Crystal record: Cu2GaSbSe4 (I-42m)

Cu2GaSbSe4 was built from Cu2GaAsSe4 (I-42m) by replacing As by Sb.

How was it computed?
The geometry is from r2SCAN (our DFT code, 500 eV cutoff) under symmetry constraints. Single-point runs followed with the hybrid HSE06 (VASP). Values from PBEsol (our DFT code) follow a separate relaxation.

Computing times, on virtual CPUs of a shared AMD EPYC server
Method | k-points | One run
r2SCAN (our DFT code) | 9×9×9 | 3.5 min on 1 CPU
PBEsol (our DFT code) | 9×9×9 | 3.1 min on 1 CPU
r2SCAN+rVV10 (our DFT code) | 9×9×9 | 1.7 min on 1 CPU
mBEEF (VASP) | 9×9×9 | not given
CAM-B3LYP (VASP) | 3×3×3 | not given
HSE06 (VASP) | 5×5×5 | not given
One run is the wall time to compute the 8-atom cell from scratch, at fixed geometry with those k-points, plus any analysis of its bands, orbitals and charges, which differs between methods. Semilocal runs correct the energies, forces and stresses of CAM-B3LYP (VASP) for a coarse k-mesh, and a single run's time leaves them out.

A machine-learned potential finds that this structure, once disturbed, distorts and gains at least 7 meV per atom. Spin-orbit coupling is left out of the properties listed below, though the crystal holds Sb.

Where are the atoms?
The crystal is tetragonal (I-42m). Its primitive cell in POSCAR format:
Cu2GaSbSe4
1.0
-2.9439 2.9439 5.5988
2.9439 -2.9439 5.5988
2.9439 2.9439 -5.5988
Cu Ga Sb Se
2 1 1 4
Direct
0.25 0.75 0.5
0.75 0.25 0.5
0 0 0
0.5 0.5 0
0.9178 0.363 0
0.637 0.637 0.5549
0.363 0.9178 0
0.0822 0.0822 0.4451

Ga has 4 Se at 2.43 Å; Cu has 4 Se at 2.43 Å; Sb has 4 Se at 2.79 Å.

What is known of its stability?
At 0 K, r2SCAN finds no imaginary vibration at the zone centre, though PBEsol finds it unstable against strain.

What does the calculation predict?
Property | Method and value
Band gap (eV) | r2SCAN gives 0.06, HSE06 gives 0.40, PBEsol gives 0.00
Formation energy (eV/atom) | r2SCAN gives −0.306, PBEsol gives −0.224
Volume per atom (Å³) | r2SCAN gives 24.26, PBEsol gives 23.72
Highest TO phonon at Γ (cm⁻¹) | r2SCAN gives 229, PBEsol gives 232

CAM-B3LYP typically makes a semiconductor's gap 2.5 eV too wide. The hybrid CAM-B3LYP in the program VASP disagrees on the band gap, giving 2.70 eV.